Computed properties of Sr2TiMnTe6 (P-3m1)

Sr2TiMnTe6 was built from Sr2TiVTe6 (P-3m1; itself made from BaTiS3 by substitution) by replacing V by Mn.

Method
VASP relaxed the cell in PBEsol, with PBE PAW potentials (Ti_sv, Mn_pv, Sr_sv, Te), a 500 eV cutoff, Gaussian smearing of 0.1 eV. A copy was also relaxed with the machine-learned potential MACE-MPA-0.

Computing times, on virtual CPUs of a shared server
Method | k-points | One run
PBEsol (VASP) | 5×5×6 | 2.4 min on 16 CPUs
MACE-MPA-0 | n/a | under 1 s on 1 CPU
One run is the wall time to compute the 10-atom cell from scratch, at fixed geometry with those k-points, plus any analysis of its bands, orbitals and charges, which differs between methods.

A machine-learned potential finds that this structure, once disturbed, distorts and gains at least 57 meV per atom. The density of states is a broadened average over interpolated bands, and can be 20% or more from the value at the Fermi level itself. The formation energy's elemental references include antiferromagnetic fcc Mn. The spins were started parallel, and another order may lie lower.

Properties
Method | Formation energy (eV/atom) | Spin moment per atom (μB) | Volume per atom (Å³) | Density of states at E_F (states/eV per atom)
PBEsol | −0.782 | 0.32 | 28.72 | 0.59
MACE-MPA-0 | −0.846 | n/a | 31.07 | n/a

It has no band gap in PBEsol.

Stability
At 0 K, MACE-MPA-0 finds it unstable, with imaginary vibration at the zone centre (down to 38i cm⁻¹).

Structure
data_Sr2TiMnTe6
_symmetry_space_group_name_H-M 'P-3m1'
_symmetry_Int_Tables_number 164
_cell_length_a 7.392
_cell_length_b 7.392
_cell_length_c 6.068
_cell_angle_alpha 90
_cell_angle_beta 90
_cell_angle_gamma 120
loop_
_atom_site_label
_atom_site_fract_x
_atom_site_fract_y
_atom_site_fract_z
Ti1 0 0 0.5
Mn1 0 0 0
Sr1 0.6667 0.3333 0.241
Te1 0.1754 0.3509 0.239